Relaxed structures: CdZnSe2

Films of CdZnSe2 with (11-20) faces were cut to different thicknesses. Each has the bulk's composition, and bare surfaces. Indices refer to the conventional cell of the ordered crystal (R3m). On the cubic axes of the simpler crystal in which Zn and Cd aren't told apart, (11-20) is of the type {110}. The in-plane lattice was held at the bulk's, and all atoms relaxed.

CdZnSe2 (R3m), relaxed in r2SCAN (VASP):
{"group": "R3m", "cell": {"a": 4.159, "c": 20.604}, "sites": [["Cd", "3a", 0, 0, 0.5019], ["Se", "3a", 0, 0, 0.1182], ["Se", "3a", 0, 0, 0.6303], ["Zn", "3a", 0, 0, 0.9996]]}

The (11-20) surface of CdZnSe2 (R3m), 4.1 Å film, relaxed in r2SCAN (VASP):
8
Lattice="7.2747 0.0023 0 -2.3803 6.7997 0 0 0 15.0672" pbc="T T F"
Se 3.946 2.492 6.182
Se -1.088 5.757 6.434
Cd 3.465 0.164 7.231
Zn 5.879 3.491 7.186
Cd 2.275 3.563 7.836
Zn 7.069 0.091 7.882
Se 0.103 2.357 8.634
Se 2.755 5.892 8.885

The (11-20) surface of CdZnSe2 (R3m), 6.2 Å film, relaxed in r2SCAN (VASP):
12
Lattice="7.2747 0.0023 0 -2.3803 6.7997 0 0 0 17.1345" pbc="T T F"
Se 3.79 2.626 6.239
Se -1.248 5.859 6.443
Cd 3.456 0.133 6.814
Zn 5.867 3.53 6.987
Se 0.069 2.401 8.567
Cd 2.642 3.254 8.567
Se 2.715 5.903 8.567
Zn -2.204 6.658 8.567
Zn 5.867 3.53 10.148
Cd 3.456 0.133 10.32
Se -1.248 5.859 10.691
Se 3.79 2.626 10.896

The (11-20) surface of CdZnSe2 (R3m), 8.3 Å film, relaxed in r2SCAN (VASP):
16
Lattice="7.2747 0.0023 0 -2.3803 6.7997 0 0 0 19.2017" pbc="T T F"
Se 3.827 2.597 6.108
Se -1.252 5.868 6.482
Cd 3.424 0.185 6.96
Zn 5.806 3.545 7.052
Cd 2.533 3.326 8.277
Zn -2.277 6.718 8.511
Se 0.027 2.436 8.596
Se 2.663 5.931 8.692
Se 3.853 2.531 10.51
Se -1.163 5.836 10.605
Zn -1.087 3.318 10.691
Cd 1.343 6.726 10.925
Zn 6.996 0.145 12.149
Cd 2.234 3.585 12.242
Se -0.062 2.469 12.72
Se 2.637 5.997 13.093
